Crystal record: HfGeTa2O8 (Pmm2)

This crystal was modelled from HfZrTi2O8 (Pmm2; itself made from HfO2 by substitution) by replacing Zr by Ge, then replacing Ti by Ta.

Method
Our DFT code relaxed the cell in r2SCAN+rVV10, with our DFT code's soft PAW datasets, plane waves to 500 eV, Gaussian smearing of 0.1 eV. That geometry also served for the hybrid r2SCANh (our DFT code). A copy was also relaxed with rVV10 (our DFT code).

Computing times, on virtual CPUs of a shared Intel Xeon (Granite Rapids) server
Method | k-points | One run
r2SCAN+rVV10 (our DFT code) | 8×10×3 | 2.5 min on 2 CPUs
r2SCAN+rVV10 (VASP) | 8×10×3 | not given
rVV10 (our DFT code) | 8×10×3 | 2.8 min on 1 CPU
r2SCAN (our DFT code) | 8×10×3 | 2 min on 1 CPU
r2SCANh (our DFT code) | 5×6×2 | 2.8 min on 4 CPUs
One run is the wall time to compute the 12-atom cell from scratch, at fixed geometry with those k-points, plus any analysis of its bands, orbitals and charges, which differs between methods.

An atom moved by 0.9 Å as the cell relaxed, so its bonds may not be those that it was built with. A machine-learned potential finds that this structure, once disturbed, distorts and gains at least 144 meV per atom. The r2SCANh k-mesh misses a band edge, which was reached by a step of 0.12 eV along the r2SCAN+rVV10 bands.

Properties
Property | Method and value
Band gap (eV) | r2SCAN+rVV10 gives 1.07, r2SCANh gives 1.80, rVV10 gives 0.85
Formation energy (eV/atom) | r2SCAN+rVV10 gives −2.742, rVV10 gives −2.682
Volume per atom (Å³) | r2SCAN+rVV10 gives 11.45, rVV10 gives 11.91
Harmonic-mean electron mass (m_e) | r2SCAN+rVV10 gives 0.826, rVV10 gives 0.816

In r2SCAN+rVV10 the gap is indirect; the valence edge is mainly O p; the conduction edge is mainly Ta d.

Structure
data_HfGeTa2O8
_symmetry_space_group_name_H-M 'Pmm2'
_symmetry_Int_Tables_number 25
_cell_length_a 3.382
_cell_length_b 3.644
_cell_length_c 11.15
_cell_angle_alpha 90
_cell_angle_beta 90
_cell_angle_gamma 90
loop_
_atom_site_label
_atom_site_fract_x
_atom_site_fract_y
_atom_site_fract_z
O1 0.5 0 0.6588
O2 0 0.5 0.6123
O3 0 0.5 0.8276
O4 0.5 0 0.8788
O5 0.5 0 0.1013
O6 0 0.5 0.0572
O7 0 0.5 0.392
O8 0.5 0 0.4116
Ta1 0.5 0.5 0.7465
Ta2 0 0 0.0106
Ge1 0.5 0.5 0.2947
Hf1 0 0 0.5084